Y9Co2As4 (P4/mbm)

The starting structure is that of Zr9Ni2P4 (P4/mbm), with Ni replaced by Co, Zr replaced by Y, and P replaced by As.

Method
VASP relaxed the atoms and the lattice in PBE, with PBE PAW potentials (Co, As, Y_sv), a 520 eV cutoff, Gaussian smearing of 0.1 eV and 2×2×7 k-points along the computed cell's own vectors. The spins are collinear and spin–orbit coupling is left out, so no moment has an orbital part. An atom's moment is the part within a sphere round it, so the atoms' moments needn't add up to the cell's.

Computing times, on virtual CPUs of a shared server
Method | k-points | Work | Runs | Total CPU time
PBE (VASP) | 2×2×7 | 1 cell of 30 atoms, relaxed | 4 | 13 h
A total includes any relaxation, mostly from another method's geometry, and further runs for band edges, spin states, other properties or references, whose cells and meshes can differ.

The PBE formation energy is against the pure elements, each relaxed by the same method, and has no fitted corrections. In a test on known compounds, such values lay typically 0.05 eV per atom from measured enthalpies, and over 0.18 in one case of ten. It doesn't show whether the crystal is stable against other compounds.

Structure
The crystal is tetragonal, P4/mbm (No. 127), with a = 13.224 Å, c = 4.019 Å. These and the sites are of the conventional cell, and the computed one has 30 atoms.

Element | Site | Position | Spin moment in PBE (μB)
Co | 4g | 0.2639, 0.2361, 0 | 0.00
As | 8i | 0.2254, 0.0476, 0 | 0.00
Y | 2a | 0, 0, 0 | 0.00
Y | 8j | 0.1179, 0.1816, 1/2 | 0.00
Y | 4g | 0.1067, 0.3933, 0 | 0.00
Y | 4h | 0.3775, 0.1225, 1/2 | 0.00

Results
Net spin moment of the 30-atom cell: PBE gives 0.00 μB
Formation energy: PBE gives −0.853 eV/atom
Volume: PBE gives 23.42 Å³ per atom

In PBE the state given has no atom with a moment of 0.1 μB or more, and no gap or one of under 0.1 eV. Its spins started with sizes of 2.5 μB on Co. The crystal was first relaxed from a start with parallel spins, and two other patterns of signs were then tried at that geometry. Both ended with much the same moments as the first. An order that wasn't tried may lie lower. The relaxation kept the symmetry of the atoms and their starting spins. Any distortions of under 0.02 Å were then averaged out.